Relaxed structures: GaAl3As3Bi

One point defect at a time was put into GaAl3As3Bi: Al vacancy (next to 1 As and 3 Bi); Ga vacancy. The perfect cell has 32 atoms. Its lattice was held, and the atoms relaxed.

A neutral Al vacancy (next to 1 As and 3 Bi) in GaAl3As3Bi (R3m), 32-atom cell, spin-polarized, relaxed in r2SCAN (VASP):
{"group": "R3m", "cell": {"a": 8.255, "c": 40.603}, "sites": [["Al", "3a", 0, 0, 0.2434], ["Al", "3a", 0, 0, 0.7519], ["Al", "9b", 0.0004, 0.5002, 0.245], ["Al", "9b", 0.0111, 0.5055, 0.751], ["Al", "9b", 0.1741, 0.3483, 0.3399], ["As", "3a", 0, 0, 0.0629], ["As", "3a", 0, 0, 0.5596], ["As", "3a", 0, 0, 0.8125], ["As", "9b", 0.0007, 0.5003, 0.0667], ["As", "9b", 0.0009, 0.5005, 0.5589], ["As", "9b", 0.1669, 0.3339, 0.1454], ["Bi", "3a", 0, 0, 0.3116], ["Bi", "9b", 0.1915, 0.383, 0.6464], ["Ga", "3a", 0, 0, 0.4984], ["Ga", "9b", 0.1672, 0.3344, 0.8312]]}

A neutral Al vacancy (next to 1 As and 3 Bi) in GaAl3As3Bi (R3m), 32-atom cell, spin-polarized, relaxed in PBEsol (GPAW):
{"group": "R3m", "cell": {"a": 8.263, "c": 40.647}, "sites": [["Al", "3a", 0, 0, 0.2561], ["Al", "3a", 0, 0, 0.7481], ["Al", "9b", 0.0182, 0.5091, 0.4936], ["Al", "9b", 0.1668, 0.3336, 0.5878], ["Al", "9b", 0.1733, 0.3466, 0.0828], ["As", "3a", 0, 0, 0.4395], ["As", "3a", 0, 0, 0.6874], ["As", "3a", 0, 0, 0.9402], ["As", "9b", 0.1667, 0.3334, 0.0216], ["As", "9b", 0.1671, 0.3342, 0.7666], ["As", "9b", 0.1672, 0.3343, 0.2742], ["Bi", "3a", 0, 0, 0.188], ["Bi", "9b", 0.0562, 0.5281, 0.1864], ["Ga", "3a", 0, 0, 0.0019], ["Ga", "9b", 0.0011, 0.5006, 0.002]]}

A neutral Ga vacancy in GaAl3As3Bi (R3m), 32-atom cell, spin-polarized, relaxed in r2SCAN (VASP):
{"group": "R3m", "cell": {"a": 8.255, "c": 40.603}, "sites": [["Al", "3a", 0, 0, 0.2537], ["Al", "3a", 0, 0, 0.508], ["Al", "3a", 0, 0, 0.7419], ["Al", "9b", 0.0007, 0.5004, 0.2547], ["Al", "9b", 0.0087, 0.5044, 0.7406], ["Al", "9b", 0.1673, 0.3347, 0.8417], ["As", "3a", 0, 0, 0.0537], ["As", "3a", 0, 0, 0.3137], ["As", "3a", 0, 0, 0.5675], ["As", "9b", 0.0005, 0.5003, 0.568], ["As", "9b", 0.0007, 0.5004, 0.0584], ["As", "9b", 0.1718, 0.3436, 0.6478], ["Bi", "3a", 0, 0, 0.8107], ["Bi", "9b", 0.0009, 0.5005, 0.8098], ["Ga", "9b", 0.1707, 0.3415, 0.3301]]}

A neutral Ga vacancy in GaAl3As3Bi (R3m), 32-atom cell, spin-polarized, relaxed in PBEsol (GPAW):
{"group": "R3m", "cell": {"a": 8.263, "c": 40.647}, "sites": [["Al", "3a", 0, 0, 0.246], ["Al", "3a", 0, 0, 0.7585], ["Al", "3a", 0, 0, 0.9915], ["Al", "9b", 0.0015, 0.5008, 0.9914], ["Al", "9b", 0.1667, 0.3335, 0.5779], ["Al", "9b", 0.1728, 0.3457, 0.0933], ["As", "3a", 0, 0, 0.1858], ["As", "3a", 0, 0, 0.4496], ["As", "3a", 0, 0, 0.9317], ["As", "9b", 0.0224, 0.5112, 0.1847], ["As", "9b", 0.167, 0.334, 0.265], ["As", "9b", 0.1673, 0.3346, 0.7751], ["Bi", "3a", 0, 0, 0.6897], ["Bi", "9b", 0.167, 0.334, 0.024], ["Ga", "9b", 0.0109, 0.5055, 0.5037]]}
